Relaxed structures: PbTi2SnO6

In PbTi2SnO6 at 1.5 GPa, every Ti atom was replaced by Al, Fe or Bi. Each began in the structure of PbTi2SnO6, and the atoms and the lattice relaxed at 1.5 GPa within its symmetry.

PbAl2SnO6 (P4/mmm), at 1.5 GPa, relaxed in PBEsol (VASP):
{"group": "P4/mmm", "cell": {"a": 3.74, "c": 7.366}, "sites": [["Al", "2h", 0.5, 0.5, 0.2549], ["O", "1c", 0.5, 0.5, 0], ["O", "1d", 0.5, 0.5, 0.5], ["O", "4i", 0, 0.5, 0.2769], ["Pb", "1a", 0, 0, 0], ["Sn", "1b", 0, 0, 0.5]]}

PbFe2SnO6 (P4/mmm), at 1.5 GPa, spin-polarized, relaxed in PBEsol (VASP):
{"group": "P4/mmm", "cell": {"a": 3.792, "c": 7.574}, "sites": [["Fe", "2h", 0.5, 0.5, 0.2524], ["O", "1c", 0.5, 0.5, 0], ["O", "1d", 0.5, 0.5, 0.5], ["O", "4i", 0, 0.5, 0.2608], ["Pb", "1a", 0, 0, 0], ["Sn", "1b", 0, 0, 0.5]]}

PbBi2SnO6 (P4/mmm), at 1.5 GPa, relaxed in PBEsol (VASP):
{"group": "P4/mmm", "cell": {"a": 4.291, "c": 8.583}, "sites": [["Bi", "2h", 0.5, 0.5, 0.2507], ["O", "1c", 0.5, 0.5, 0], ["O", "1d", 0.5, 0.5, 0.5], ["O", "4i", 0, 0.5, 0.2513], ["Pb", "1a", 0, 0, 0], ["Sn", "1b", 0, 0, 0.5]]}
